Monoclinic Zn3Hg3Se2S4 from first principles

This crystal was built from Cd3Hg3Se2Te4 (Cm; itself made from CdTe by substitution) by replacing Te by S, then replacing Cd by Zn.

Structure relaxed by HSE06 in our DFT code. Also run on that structure: r2SCAN+SOC (our DFT code). Relaxed separately: r2SCAN (our DFT code).

Computing times, on virtual CPUs of a shared AMD EPYC server
Method | k-points | One run
HSE06 (our DFT code) | 4×4×2 | 94 s on 2 CPUs
r2SCAN (our DFT code) | 6×6×3 | 2.4 min on 1 CPU
OFR2 (VASP) | 6×6×3 | not given
r2SCAN+SOC (our DFT code) | 6×6×3 | 2 min on 4 CPUs
HISS (our DFT code) | 4×4×2 | 1.8 min on 2 CPUs
One run is the wall time to compute the 12-atom cell from scratch, at fixed geometry with those k-points, plus any analysis of its bands, orbitals and charges, which differs between methods. Semilocal runs correct the energies, forces and stresses of HSE06 (our DFT code) and HISS (our DFT code) for a coarse k-mesh, and a single run's time leaves them out.

The formation energy's elemental references include the S8 molecule. The HSE06 k-mesh is coarse, which can put its gap about 0.05 eV off.

The crystal is monoclinic (Cm). Its primitive cell in extended XYZ format, in Å:
12
Lattice="-4.0586 0 0 2.0293 -2.0204 7.2704 0 9.7142 0.0238" pbc="T T T"
Se -2.029 6.125 2.122
Se -2.029 0.395 1.509
Zn 0 1.806 1.67
Zn 0 5.694 0.761
Zn -2.029 8.335 3.278
S 0 -1.218 4.517
S 0 2.75 3.797
S -2.029 1.439 7.246
S -2.029 5.272 6.314
Hg 0 6.803 6.493
Hg 0 1.052 5.714
Hg -2.029 4.271 3.973

Zn has 2 S at 2.33 to 2.40 and 2 Se at 2.48 to 2.49 Å.

Property | HSE06 | r2SCAN | r2SCAN+SOC
Band gap (eV) | 1.33 | 0.74 | 0.72
Formation energy (eV/atom) | −0.579 | −0.562 | n/a
Volume per atom (Å³) | 23.90 | 23.69 | n/a
Harmonic-mean electron mass (m_e) | n/a | 0.090 | 0.088
Harmonic-mean hole mass (m_e) | n/a | 0.24 | 0.23

In HSE06 the gap is direct. Local-orbital LDA in the program GPAW disagrees on the band gap, giving 0.15 eV. The hybrid HISS in our DFT code disagrees on the band gap, giving 1.81 eV.

At 0 K, HSE06 finds no imaginary vibration at the zone centre.